Relaxed structures: Cu2WS2Se2

A uniaxial stress strained Cu2WS2Se2 along [010]. Positive strain is tensile. Indices refer to the conventional cell of the ordered crystal (P2). On the tetragonal axes of the simpler crystal in which S and Se aren't told apart, [010] is of the type <100>. The atoms and the rest of the lattice relaxed, so that the only stress is the imposed one.

Cu2WS2Se2 (P2), relaxed in rev-vdW-DF2 (Quantum ESPRESSO) (doubtful):
{"group": "P2", "cell": {"a": 5.354, "b": 5.448, "c": 5.454, "beta": 90.81}, "sites": [["Cu", "1a", 0, 0.4971, 0], ["Cu", "1b", 0, 0.0115, 0.5], ["S", "2e", 0.2427, 0.2392, 0.7656], ["Se", "2e", 0.2696, 0.7558, 0.2491], ["W", "1a", 0, 0.0014, 0]]}

Cu2WS2Se2 (P2), +1.5% uniaxial strain along [010], relaxed in rev-vdW-DF2 (Quantum ESPRESSO) (doubtful):
{"group": "P2", "cell": {"a": 5.334, "b": 5.53, "c": 5.446, "beta": 90.74}, "sites": [["Cu", "1a", 0, 0.4964, 0], ["Cu", "1b", 0, 0.0117, 0.5], ["S", "2e", 0.2423, 0.2382, 0.7654], ["Se", "2e", 0.2687, 0.7569, 0.2483], ["W", "1a", 0, 0.0017, 0]]}

Cu2WS2Se2 (P2), +3% uniaxial strain along [010], relaxed in rev-vdW-DF2 (Quantum ESPRESSO) (doubtful):
{"group": "P2", "cell": {"a": 5.321, "b": 5.611, "c": 5.439, "beta": 90.82}, "sites": [["Cu", "1a", 0, 0.4959, 0], ["Cu", "1b", 0, 0.0118, 0.5], ["S", "2e", 0.2416, 0.237, 0.766], ["Se", "2e", 0.2676, 0.7582, 0.2482], ["W", "1a", 0, 0.002, 0]]}

Cu2WS2Se2 (P2), +4.5% uniaxial strain along [010], relaxed in rev-vdW-DF2 (Quantum ESPRESSO) (doubtful):
{"group": "P2", "cell": {"a": 5.302, "b": 5.693, "c": 5.432, "beta": 90.75}, "sites": [["Cu", "1a", 0, 0.4951, 0], ["Cu", "1b", 0, 0.0119, 0.5], ["S", "2e", 0.2413, 0.2358, 0.766], ["Se", "2e", 0.2667, 0.7595, 0.2475], ["W", "1a", 0, 0.0024, 0]]}

Cu2WS2Se2 (P2), +4.5% uniaxial strain along [010], other dimensions held, relaxed in rev-vdW-DF2 (Quantum ESPRESSO) (doubtful):
{"group": "P2", "cell": {"a": 5.347, "b": 5.693, "c": 5.453, "beta": 90.73}, "sites": [["Cu", "1a", 0, 0.4952, 0], ["Cu", "1b", 0, 0.0116, 0.5], ["S", "2e", 0.2389, 0.2355, 0.7662], ["Se", "2e", 0.2647, 0.7599, 0.2467], ["W", "1a", 0, 0.0024, 0]]}
